Relaxed structures: La4LuScO9

In La4LuScO9, one O atom in 18 (site 7 of 9) was replaced by F, S or Se. All runs used one cell of 30 atoms, in which the atoms and the lattice relaxed.

La4LuScO9 (Cm), relaxed in PBEsol:
{"group": "Cm", "cell": {"a": 18.7, "b": 3.913, "c": 6.419, "beta": 99.76}, "sites": [["La", "2a", 0.0998, 0, 0.2234], ["La", "2a", 0.2656, 0.5, 0.1296], ["La", "2a", 0.4009, 0.5, 0.7718], ["La", "2a", 0.4344, 0, 0.2866], ["Lu", "2a", 0.0887, 0.5, 0.7035], ["O", "2a", 0.0594, 0.5, 0.3689], ["O", "2a", 0.1328, 0, 0.646], ["O", "2a", 0.1388, 0.5, 0.0326], ["O", "2a", 0.2346, 0, 0.3293], ["O", "2a", 0.253, 0.5, 0.7262], ["O", "2a", 0.3349, 0, 0.952], ["O", "2a", 0.3716, 0.5, 0.3968], ["O", "2a", 0.4719, 0, 0.6888], ["O", "2a", 0.473, 0.5, 0.0986], ["Sc", "2a", 0.2405, 0, 0.6459]]}

La4LuScO9 (Cm), relaxed in r2SCAN:
{"group": "Cm", "cell": {"a": 18.834, "b": 3.949, "c": 6.469, "beta": 100.0}, "sites": [["La", "2a", 0.0652, 0.5, 0.7135], ["La", "2a", 0.0988, 0, 0.2293], ["La", "2a", 0.2346, 0, 0.8695], ["La", "2a", 0.4002, 0.5, 0.777], ["Lu", "2a", 0.4106, 0, 0.2966], ["O", "2a", 0.027, 0, 0.9026], ["O", "2a", 0.0273, 0.5, 0.3109], ["O", "2a", 0.128, 0, 0.6043], ["O", "2a", 0.1659, 0.5, 0.0505], ["O", "2a", 0.2486, 0, 0.276], ["O", "2a", 0.265, 0.5, 0.6682], ["O", "2a", 0.3614, 0, 0.9679], ["O", "2a", 0.3673, 0.5, 0.3512], ["O", "2a", 0.4402, 0, 0.6305], ["Sc", "2a", 0.2599, 0.5, 0.3521]]}

F substituting for O (site 7 of 9) in La4LuScO9 (Cm), 1 in 18, spin-polarized, relaxed in PBEsol:
30
Lattice="-0.6396 -3.9331 6.4002 0.638 -3.9329 -6.4002 9.4368 1.9684 -1.0224" pbc="T T T"
O 9.49 -1.957 -6.775
La 2.382 -3.941 -5.202
O 4.82 -3.924 -4.72
O 7.454 -1.95 -4.7
O 9.116 -3.983 -3.019
O 9.207 0.048 -3.002
Sc 4.908 -3.918 -2.57
F 2.63 -3.993 -2.526
La 7.859 -1.938 -2.345
O 4.425 -1.985 -2.162
Lu 1.796 -5.966 -2.051
Lu 2 -1.888 -2.064
O 6.536 -3.791 -1.304
O 6.404 -0.162 -1.197
O 8.937 -1.968 -0.335
O 2.51 -5.885 -0.041
O 2.513 -1.964 0.009
La 4.873 -1.997 0.322
La 4.839 -5.873 0.373
La 8.093 -3.926 0.901
La 8.019 -0.002 0.879
La 1.764 -3.913 1.275
O 6.816 -1.983 1.682
O 4.262 -3.95 1.767
O 0.939 -5.937 2.255
O 0.868 -1.918 2.253
Sc 4.126 -3.945 3.765
O 2.043 -3.873 3.885
La 7.096 -1.975 4.037
O 4.241 -1.97 4.253

S substituting for O (site 7 of 9) in La4LuScO9 (Cm), 1 in 18, relaxed in PBEsol:
30
Lattice="-0.5484 -4.0058 6.2636 0.5506 -4.0077 -6.2646 9.4744 2.0007 -0.8697" pbc="T T T"
O 9.63 -2.015 -6.614
La 2.34 -4.012 -4.825
O 4.926 -4.01 -4.598
O 7.446 -1.996 -4.612
O 8.923 -4.074 -2.85
O 8.931 0.05 -2.842
Sc 5.045 -4.004 -2.606
O 5.156 -1.979 -2.292
La 7.71 -1.984 -2.238
Lu 1.577 -6.275 -1.856
Lu 1.583 -1.739 -1.857
S 2.719 -4.005 -1.835
O 6.459 -3.995 -1.004
O 6.324 -0.008 -0.887
O 9 -1.999 -0.326
O 2.566 -6.236 0.078
O 2.567 -1.777 0.076
La 4.917 -1.977 0.326
La 4.904 -6.039 0.351
La 8.102 -3.997 0.904
La 8.081 -0.018 0.931
La 1.781 -4 1.202
O 4.247 -4.005 1.609
O 6.852 -2.021 1.666
O 0.89 -5.938 2.306
O 0.889 -2.074 2.311
Sc 4.208 -4.007 3.63
O 2.19 -4.007 3.85
O 4.57 -2.025 4.014
La 7.094 -2.035 4.059

S substituting for O (site 7 of 9) in La4LuScO9 (Cm), 1 in 18, relaxed in r2SCAN:
30
Lattice="-0.5783 -4.0424 6.3333 0.581 -4.0449 -6.3347 9.5385 2.0184 -0.9193" pbc="T T T"
O 9.685 -2.037 -6.694
La 2.361 -4.049 -4.898
O 4.984 -4.046 -4.655
O 7.507 -2.014 -4.682
O 9.025 -4.124 -2.909
O 9.027 0.059 -2.896
Sc 5.087 -4.041 -2.652
O 5.198 -1.998 -2.36
La 7.775 -2.004 -2.293
Lu 1.624 -6.334 -1.901
S 2.744 -4.041 -1.873
Lu 1.624 -1.755 -1.901
O 6.508 -4.033 -1.058
O 6.353 -0.007 -0.924
O 9.043 -2.015 -0.362
O 2.57 -6.31 0.058
O 2.568 -1.777 0.056
La 4.924 -6.101 0.344
La 4.937 -1.989 0.319
La 8.144 -4.034 0.887
La 8.125 -0.018 0.916
La 1.778 -4.037 1.201
O 4.266 -4.043 1.612
O 6.884 -2.042 1.656
O 0.887 -5.984 2.322
O 0.889 -2.102 2.327
Sc 4.228 -4.044 3.65
O 2.202 -4.045 3.889
O 4.582 -2.043 4.013
La 7.129 -2.052 4.076

Se substituting for O (site 7 of 9) in La4LuScO9 (Cm), 1 in 18, relaxed in PBEsol:
30
Lattice="-1.1633 -3.8824 6.6753 1.1766 -3.8928 -6.6802 10.0107 1.9268 -1.7817" pbc="T T T"
O 10.402 -2.083 -7.767
O 8.244 -1.892 -5.719
La 2.688 -3.913 -5.344
O 5.211 -3.884 -5.061
O 9.909 -3.977 -4.061
O 9.926 0.028 -3.936
O 6.237 -1.806 -3.472
La 8.646 -2.015 -3.348
Sc 5.852 -3.882 -3.185
O 7.593 -3.895 -2.282
Lu 2.032 -6.056 -2.183
Lu 2.015 -1.751 -2.167
Se 3.672 -3.897 -1.902
O 9.24 -1.832 -1.11
O 5.681 -0.004 -0.967
O 2.303 -6.011 -0.063
O 2.334 -1.772 -0.05
La 8.364 -3.904 0.039
La 8.226 -0.022 0.137
La 4.752 -5.869 0.56
La 4.748 -1.899 0.558
O 7.055 -2.044 0.943
La 1.532 -3.854 1.279
O 3.861 -3.893 1.528
O 0.636 -5.841 2.373
O 0.651 -1.928 2.4
O 5.014 -2.072 3.206
La 7.412 -1.934 3.354
Sc 4.137 -3.891 3.704
O 2.004 -3.894 3.952

Se substituting for O (site 7 of 9) in La4LuScO9 (Cm), 1 in 18, relaxed in r2SCAN:
30
Lattice="-1.1733 -3.9117 6.7419 1.1874 -3.9232 -6.7473 10.0808 1.9405 -1.8027" pbc="T T T"
O 10.473 -2.11 -7.853
O 8.298 -1.902 -5.778
La 2.706 -3.944 -5.405
O 5.266 -3.913 -5.111
O 9.988 -4.013 -4.101
O 10.006 0.029 -3.969
O 6.278 -1.817 -3.498
La 8.709 -2.03 -3.382
Sc 5.897 -3.912 -3.221
O 7.639 -3.926 -2.309
Lu 2.051 -6.105 -2.207
Lu 2.032 -1.763 -2.191
Se 3.703 -3.926 -1.936
O 9.304 -1.839 -1.132
O 5.734 -0.004 -0.991
O 2.308 -6.067 -0.077
O 2.344 -1.776 -0.064
La 8.421 -3.936 0.034
La 8.279 -0.024 0.133
La 4.783 -5.911 0.564
La 4.778 -1.914 0.56
O 7.098 -2.07 0.948
La 1.542 -3.881 1.29
O 3.885 -3.923 1.546
O 0.638 -5.884 2.404
O 0.665 -1.943 2.433
O 5.043 -2.09 3.246
La 7.462 -1.953 3.387
Sc 4.165 -3.921 3.745
O 2.018 -3.925 4.007
